Relaxed structures: HfTi3O8

Biaxial strain was applied to HfTi3O8 in the (010) plane. Positive strain is tensile. Indices refer to the conventional cell of the ordered crystal (C222). On the tetragonal axes of the simpler crystal in which Ti and Hf aren't told apart, (010) is of the type {001}. The atoms and the rest of the lattice relaxed, so that the only stress is the imposed one.

HfTi3O8 (C222), +1.5% biaxial strain in the (010) plane, relaxed in PBEsol (GPAW):
{"group": "C222", "cell": {"a": 5.494, "b": 9.646, "c": 5.5}, "sites": [["Hf", "2c", 0, 0.5, 0.5], ["O", "4g", 0, 0.2103, 0], ["O", "4h", 0, 0.2837, 0.5], ["O", "8l", 0.2434, 0.046, 0.7594], ["Ti", "2a", 0, 0, 0], ["Ti", "4k", 0.25, 0.25, 0.7553]]}

HfTi3O8 (C222), +3% biaxial strain in the (010) plane, relaxed in PBEsol (GPAW):
{"group": "C222", "cell": {"a": 5.575, "b": 9.47, "c": 5.582}, "sites": [["Hf", "2c", 0, 0.5, 0.5], ["O", "4g", 0, 0.2118, 0], ["O", "4h", 0, 0.2808, 0.5], ["O", "8l", 0.244, 0.0435, 0.7591], ["Ti", "2a", 0, 0, 0], ["Ti", "4k", 0.25, 0.25, 0.7554]]}

HfTi3O8 (C222), +4.5% biaxial strain in the (010) plane, relaxed in PBEsol (GPAW):
{"group": "C222", "cell": {"a": 5.656, "b": 9.321, "c": 5.663}, "sites": [["Hf", "2c", 0, 0.5, 0.5], ["O", "4g", 0, 0.213, 0], ["O", "4h", 0, 0.2784, 0.5], ["O", "8l", 0.2447, 0.0414, 0.7589], ["Ti", "2a", 0, 0, 0], ["Ti", "4k", 0.25, 0.25, 0.7554]]}

HfTi3O8 (C222), +4.5% biaxial strain in the (010) plane, other dimensions held, relaxed in PBEsol (GPAW):
{"group": "C222", "cell": {"a": 5.656, "b": 9.852, "c": 5.663}, "sites": [["Hf", "2c", 0, 0.5, 0.5], ["O", "4g", 0, 0.2066, 0], ["O", "4h", 0, 0.2871, 0.5], ["O", "8l", 0.2441, 0.0485, 0.7588], ["Ti", "2a", 0, 0, 0], ["Ti", "4k", 0.25, 0.25, 0.7552]]}
